Crystal record: Ta2Mn4FeIr (Pm)

This crystal was modelled from V6FeIr (Pm-3) by replacing 33.3% of the V by Ta in an ordered pattern, then replacing V by Mn.

How was it computed?
PBEsol: plane-wave DFT, gave the structure
HSE06: hybrid DFT, at the PBEsol geometry
MACE-MPA-0: machine-learned potential, relaxed for itself

Computing times, on virtual CPUs of a shared AMD EPYC server
Method | k-points | One run
PBEsol | 8×8×8 | 2.5 min on 4 CPUs
r2SCAN | 8×8×8 | 2.7 min on 2 CPUs
HSE06 | 7×7×7 | 2.8 min on 12 CPUs
MACE-MPA-0 | n/a | under 1 s on 1 CPU
One run is the wall time to compute the 8-atom cell from scratch, at fixed geometry with those k-points, plus any analysis of its bands, orbitals and charges, which differs between methods.

The formation energy's elemental references include antiferromagnetic fcc Mn. HSE06 tends to make a metal's bands too wide and its moments too large, so a GGA is often nearer to measurement. The density of states is a broadened average over interpolated bands, and can be 20% or more from the value at the Fermi level itself. Bulk Ta2Mn4FeIr was computed with parallel spins. At its relaxed geometry under PBEsol, the lower of two antiparallel starts ends about 15 meV per magnetic atom lower, so the moment, gap and stability given are not the ground state's. A review of the runs doubts the formation energy from HSE06, as the result may owe much to the strain of another method's geometry.

Where are the atoms?
The crystal is monoclinic (Pm). Its primitive cell in extended XYZ format, in Å:
8
Lattice="0 -0.0548 4.6882 0 4.7231 -0.0454 -4.6745 0 0" pbc="T T T"
Ta -2.337 0.002 1.094
Ta 0 3.508 2.354
Mn -2.337 0.04 3.482
Mn 0 1.116 2.391
Mn -1.115 2.265 4.646
Mn -3.559 2.265 4.646
Fe 0 0.001 4.682
Ir -2.337 2.311 2.378

What does the calculation predict?
Property | Method and value
Formation energy (eV/atom) | PBEsol gives −0.104, MACE-MPA-0 gives −0.110
Spin moment per atom (μB) | PBEsol gives 0.66, HSE06 gives 1.77
Volume per atom (Å³) | PBEsol gives 12.94, MACE-MPA-0 gives 13.71
Bulk modulus (GPa) | MACE-MPA-0 gives 153
Density of states at E_F (states/eV per atom) | PBEsol gives 1.16, HSE06 gives 0.41

It has no band gap in PBEsol, and the states at the Fermi level are mainly Mn d. It has none in HSE06 either.

What is known of its stability?
At 0 K, MACE-MPA-0 finds no imaginary vibration in a supercell of 64 atoms.